Relaxed structures: Y2Si2O7

In Y2Si2O7, one Y atom in 8 was replaced by Ti or In. All runs used one cell of 44 atoms, in which the atoms and the lattice relaxed.

Ti substituting for Y in Y2Si2O7 (C2/m), 1 in 8, spin-polarized, relaxed in PBE:
{"group": "C2", "cell": {"a": 12.808, "b": 8.969, "c": 10.536, "beta": 108.78}, "sites": [["O", "4c", 0.0094, 0.256, 0.8704], ["O", "4c", 0.012, 0.7469, 0.3664], ["O", "4c", 0.0472, 0.5949, 0.1574], ["O", "4c", 0.0623, 0.8959, 0.1698], ["O", "4c", 0.0644, 0.3985, 0.6725], ["O", "4c", 0.0644, 0.0977, 0.6783], ["O", "4c", 0.1235, 0.2485, 0.3777], ["O", "4c", 0.1337, 0.777, 0.8687], ["O", "4c", 0.1698, 0.4016, 0.0657], ["O", "4c", 0.1879, 0.1008, 0.0773], ["O", "4c", 0.1883, 0.5983, 0.577], ["O", "4c", 0.1892, 0.8991, 0.5772], ["O", "4c", 0.2359, 0.7446, 0.3781], ["O", "4c", 0.2381, 0.2483, 0.8813], ["Si", "4c", 0.0001, 0.7489, 0.2062], ["Si", "4c", 0.0077, 0.2503, 0.7142], ["Si", "4c", 0.2376, 0.2546, 0.0356], ["Si", "4c", 0.2442, 0.748, 0.5364], ["Ti", "2a", 0, 0.433, 0], ["Y", "2a", 0, 0.059, 0], ["Y", "2b", 0, 0.5556, 0.5], ["Y", "2b", 0, 0.9427, 0.5], ["Y", "4c", 0.2445, 0.5533, 0.2448], ["Y", "4c", 0.2488, 0.9417, 0.2502]]}

In substituting for Y in Y2Si2O7 (C2/m), 1 in 8, relaxed in PBE:
{"group": "C2", "cell": {"a": 12.888, "b": 9.019, "c": 10.553, "beta": 108.73}, "sites": [["In", "2a", 0, 0.4391, 0], ["O", "4c", 0.0106, 0.2519, 0.8688], ["O", "4c", 0.0122, 0.7481, 0.3674], ["O", "4c", 0.0548, 0.5971, 0.1656], ["O", "4c", 0.0621, 0.8968, 0.1708], ["O", "4c", 0.0625, 0.0994, 0.6749], ["O", "4c", 0.0636, 0.3988, 0.6721], ["O", "4c", 0.1245, 0.2512, 0.3777], ["O", "4c", 0.1296, 0.7629, 0.872], ["O", "4c", 0.1815, 0.402, 0.0721], ["O", "4c", 0.1872, 0.1011, 0.0773], ["O", "4c", 0.1879, 0.899, 0.5769], ["O", "4c", 0.1884, 0.5997, 0.5776], ["O", "4c", 0.2361, 0.7471, 0.3791], ["O", "4c", 0.2379, 0.2486, 0.8807], ["Si", "4c", 0.0024, 0.7493, 0.2085], ["Si", "4c", 0.0064, 0.2508, 0.712], ["Si", "4c", 0.2405, 0.2521, 0.0365], ["Si", "4c", 0.2438, 0.7491, 0.5371], ["Y", "2a", 0, 0.0574, 0], ["Y", "2b", 0, 0.5566, 0.5], ["Y", "2b", 0, 0.9421, 0.5], ["Y", "4c", 0.2482, 0.5553, 0.2479], ["Y", "4c", 0.2494, 0.9419, 0.2497]]}
